Relaxed structures: USb2

A uniaxial stress strained USb2 along [110]. Positive strain is tensile. The atoms and the rest of the lattice relaxed, so that the only stress is the imposed one.

USb2 (P4/nmm), +0.5% uniaxial strain along [110], spin-polarized, relaxed in PBEsol:
{"group": "Cmme", "cell": {"a": 6.012, "b": 6.045, "c": 8.499}, "sites": [["Sb", "4a", 0.25, 0, 0], ["Sb", "4g", 0, 0.25, 0.3544], ["U", "4g", 0, 0.25, 0.7176]]}

USb2 (P4/nmm), +1% uniaxial strain along [110], spin-polarized, relaxed in PBEsol:
{"group": "Cmme", "cell": {"a": 6.01, "b": 6.075, "c": 8.487}, "sites": [["Sb", "4a", 0.25, 0, 0], ["Sb", "4g", 0, 0.25, 0.354], ["U", "4g", 0, 0.25, 0.7174]]}

USb2 (P4/nmm), +1.5% uniaxial strain along [110], spin-polarized, relaxed in PBEsol:
{"group": "Cmme", "cell": {"a": 6.007, "b": 6.106, "c": 8.475}, "sites": [["Sb", "4a", 0.25, 0, 0], ["Sb", "4g", 0, 0.25, 0.3535], ["U", "4g", 0, 0.25, 0.7172]]}

USb2 (P4/nmm), +1.5% uniaxial strain along [110], other dimensions held, spin-polarized, relaxed in PBEsol:
{"group": "Cmme", "cell": {"a": 6.015, "b": 6.106, "c": 8.511}, "sites": [["Sb", "4a", 0.25, 0, 0], ["Sb", "4g", 0, 0.25, 0.354], ["U", "4g", 0, 0.25, 0.7175]]}
